Mg3Mn6Ge5 (P63/m)

The starting structure is that of Mg9Si5 (P63/m), with the Mg on one of its sites replaced by Mn, and Si replaced by Ge.

VASP relaxed the atoms and the lattice in PBE, with PBE PAW potentials (Mg, Mn_pv, Ge_d), a 520 eV cutoff, Gaussian smearing of 0.1 eV and 5×5×2 k-points along the computed cell's own vectors. The spins are collinear and spin–orbit coupling is left out, so no moment has an orbital part. An atom's moment is the part within a sphere round it, so the atoms' moments needn't add up to the cell's. In a test, such moments on V to Ni lay typically 0.2 to 0.4 μB from measured ordered moments. In a test, a search of spin orders like the one below ended with antiparallel spins for three in four known antiferromagnets, and with parallel ones for seven in eight ferromagnets.

Computing times, on virtual CPUs of a shared Intel Xeon server
Method | k-points | Work | Runs | Total CPU time
PBE (VASP) | 5×5×2 | 1 cell of 28 atoms, relaxed | 5 | 7.1 h
A total includes any relaxation, mostly from another method's geometry, and further runs for band edges, spin states, other properties or references, whose cells and meshes can differ.

A machine-learned potential finds that the relaxed structure, once disturbed, distorts and gains about 7 meV per atom or more. The PBE formation energy is against the pure elements, each relaxed by the same method, and has no fitted corrections. In a test on known compounds, such values lay typically 0.05 eV per atom from measured enthalpies, and over 0.18 in one case of ten. It doesn't show whether the crystal is stable against other compounds.

The crystal is hexagonal, P63/m (No. 176), with a = 6.575 Å, c = 12.087 Å. These and the sites are of the conventional cell, and the computed one has 28 atoms.

Element | Site | Position | Spin moment in PBE (μB)
Mg | 6h | 0.0950, 0.3521, 1/4 | −0.02
Mn | 12i | 0.4201, 0.3273, 0.0832 | 3.02
Ge | 4e | 0, 0, 0.1013 | −0.06
Ge | 2d | 2/3, 1/3, 1/4 | −0.13
Ge | 4f | 1/3, 2/3, 0.0770 | −0.12

Property | Method and value
Net spin moment of the 28-atom cell | PBE gives 36.21 μB
Formation energy | PBE gives 0.019 eV/atom
Volume | PBE gives 16.16 Å³ per atom

In PBE the state given has parallel spins, and no gap or one of under 0.1 eV. Its spins started with sizes of 4 μB on Mn. The crystal was first relaxed from a start with parallel spins, and two other patterns of signs were then tried at that geometry. The first state is the one given. The nearest other had antiparallel spins that cancel, and lay 20 meV per atom of Mn above it. An order that wasn't tried may lie lower. The relaxation kept the symmetry of the atoms and their starting spins. Any distortions of under 0.02 Å were then averaged out.